Relaxed structures: Pd14InSb

One point defect at a time was put into Pd14InSb: Pd vacancy (site 1 of 5); Pd vacancy (site 2 of 5); Pd vacancy (site 4 of 5). The perfect cell has 32 atoms. Its lattice was held, and the atoms relaxed.

Pd14InSb (P4/mmm), relaxed in r2SCAN:
{"group": "P4/mmm", "cell": {"a": 5.661, "c": 7.722}, "sites": [["In", "1b", 0, 0, 0.5], ["Pd", "1a", 0, 0, 0], ["Pd", "1c", 0.5, 0.5, 0], ["Pd", "2e", 0, 0.5, 0.5], ["Pd", "2f", 0, 0.5, 0], ["Pd", "8r", 0.2509, 0.2509, 0.2491], ["Sb", "1d", 0.5, 0.5, 0.5]]}

Pd14InSb (P4/mmm), relaxed in PBEsol:
{"group": "P4/mmm", "cell": {"a": 5.596, "c": 7.717}, "sites": [["In", "1b", 0, 0, 0.5], ["Pd", "1a", 0, 0, 0], ["Pd", "1c", 0.5, 0.5, 0], ["Pd", "2e", 0, 0.5, 0.5], ["Pd", "2f", 0, 0.5, 0], ["Pd", "8r", 0.2509, 0.2509, 0.2479], ["Sb", "1d", 0.5, 0.5, 0.5]]}

A neutral Pd vacancy (site 1 of 5) in Pd14InSb (P4/mmm), 32-atom cell, relaxed in r2SCAN:
{"group": "I4/mmm", "cell": {"a": 8.005, "c": 15.445}, "sites": [["In", "4e", 0, 0, 0.2494], ["Pd", "2b", 0, 0, 0.5], ["Pd", "4c", 0, 0.5, 0], ["Pd", "8f", 0.25, 0.25, 0.25], ["Pd", "8h", 0.2487, 0.2487, 0.5], ["Pd", "16n", 0, 0.246, 0.1209], ["Pd", "16n", 0, 0.2533, 0.3749], ["Sb", "4d", 0, 0.5, 0.25]]}

A neutral Pd vacancy (site 1 of 5) in Pd14InSb (P4/mmm), 32-atom cell, relaxed in PBEsol:
{"group": "I4/mmm", "cell": {"a": 7.914, "c": 15.435}, "sites": [["In", "4e", 0, 0, 0.2494], ["Pd", "2b", 0, 0, 0.5], ["Pd", "4c", 0, 0.5, 0], ["Pd", "8f", 0.25, 0.25, 0.25], ["Pd", "8h", 0.2487, 0.2487, 0.5], ["Pd", "16n", 0, 0.246, 0.1202], ["Pd", "16n", 0, 0.2532, 0.3756], ["Sb", "4d", 0, 0.5, 0.25]]}

A neutral Pd vacancy (site 2 of 5) in Pd14InSb (P4/mmm), 32-atom cell, relaxed in r2SCAN:
{"group": "I4/mmm", "cell": {"a": 8.005, "c": 15.445}, "sites": [["In", "4d", 0, 0.5, 0.25], ["Pd", "2b", 0, 0, 0.5], ["Pd", "4c", 0, 0.5, 0], ["Pd", "8f", 0.25, 0.25, 0.25], ["Pd", "8h", 0.2494, 0.2494, 0], ["Pd", "16n", 0, 0.2464, 0.122], ["Pd", "16n", 0, 0.2499, 0.3756], ["Sb", "4e", 0, 0, 0.2483]]}

A neutral Pd vacancy (site 2 of 5) in Pd14InSb (P4/mmm), 32-atom cell, relaxed in PBEsol:
{"group": "I4/mmm", "cell": {"a": 7.914, "c": 15.435}, "sites": [["In", "4d", 0, 0.5, 0.25], ["Pd", "2b", 0, 0, 0.5], ["Pd", "4c", 0, 0.5, 0], ["Pd", "8f", 0.25, 0.25, 0.25], ["Pd", "8h", 0.2495, 0.2495, 0], ["Pd", "16n", 0, 0.2464, 0.1214], ["Pd", "16n", 0, 0.25, 0.3763], ["Sb", "4e", 0, 0, 0.2486]]}

A neutral Pd vacancy (site 4 of 5) in Pd14InSb (P4/mmm), 32-atom cell, relaxed in r2SCAN:
{"group": "Fmmm", "cell": {"a": 11.321, "b": 11.321, "c": 15.445}, "sites": [["In", "8d", 0.25, 0, 0.25], ["Pd", "4b", 0, 0, 0.5], ["Pd", "8e", 0.25, 0.25, 0], ["Pd", "8f", 0.25, 0.25, 0.25], ["Pd", "8g", 0.2497, 0, 0], ["Pd", "8h", 0, 0.2487, 0], ["Pd", "8i", 0, 0, 0.2491], ["Pd", "32p", 0.1232, 0.1234, 0.1222], ["Pd", "32p", 0.1248, 0.1259, 0.3756], ["Sb", "8c", 0, 0.25, 0.25]]}

A neutral Pd vacancy (site 4 of 5) in Pd14InSb (P4/mmm), 32-atom cell, relaxed in PBEsol:
{"group": "Fmmm", "cell": {"a": 11.192, "b": 11.192, "c": 15.435}, "sites": [["In", "8d", 0.25, 0, 0.25], ["Pd", "4b", 0, 0, 0.5], ["Pd", "8e", 0.25, 0.25, 0], ["Pd", "8f", 0.25, 0.25, 0.25], ["Pd", "8g", 0.2494, 0, 0], ["Pd", "8h", 0, 0.2485, 0], ["Pd", "8i", 0, 0, 0.2492], ["Pd", "32p", 0.1231, 0.1234, 0.1216], ["Pd", "32p", 0.1248, 0.126, 0.3763], ["Sb", "8c", 0, 0.25, 0.25]]}
